Crystal record: Cu2InSi (P21/m)

The starting structure is a calculated one from the Alexandria database (agm002382702).

How was it computed?
The geometry is from r2SCAN (VASP, 500 eV cutoff) under symmetry constraints. Values from PBEsol (Quantum ESPRESSO) and the machine-learned potential MACE-MPA-0 follow a separate relaxation.

Computing times, on virtual CPUs of a shared AMD EPYC server
Method | k-points | One run
r2SCAN (VASP) | 10×8×6 | not given
r2SCAN (GPAW) | 10×8×6 | 6.9 min on 8 CPUs
PBEsol (Quantum ESPRESSO) | 10×8×6 | not given
MACE-MPA-0 | n/a | under 1 s on 1 CPU
One run is the wall time to compute the 8-atom cell from scratch, at fixed geometry with those k-points, plus any analysis of its bands, orbitals and charges, which differs between methods.

The density of states is a broadened average over interpolated bands, and can be 20% or more from the value at the Fermi level itself.

Where are the atoms?
data_Cu2InSi
_symmetry_space_group_name_H-M 'P21/m'
_symmetry_Int_Tables_number 11
_cell_length_a 4.025
_cell_length_b 4.958
_cell_length_c 6.362
_cell_angle_alpha 90
_cell_angle_beta 98.91
_cell_angle_gamma 90
loop_
_atom_site_label
_atom_site_fract_x
_atom_site_fract_y
_atom_site_fract_z
Si1 0.673 0.25 0.1041
Cu1 0.1992 0.0039 0.1949
In1 0.2473 0.25 0.5888

What is known of its stability?
At 0 K, MACE-MPA-0 finds no imaginary vibration in a supercell of 64 atoms. In r2SCAN it is unstable against its elements.

What does the calculation predict?
Formation energy (eV/atom): r2SCAN gives 0.029, PBEsol gives −0.018, MACE-MPA-0 gives 0.042
Volume per atom (Å³): r2SCAN gives 15.68, PBEsol gives 15.31, MACE-MPA-0 gives 16.34
Bulk modulus (GPa): MACE-MPA-0 gives 79
Density of states at E_F (states/eV per atom): r2SCAN gives 0.27, PBEsol gives 0.28

It has no band gap in r2SCAN.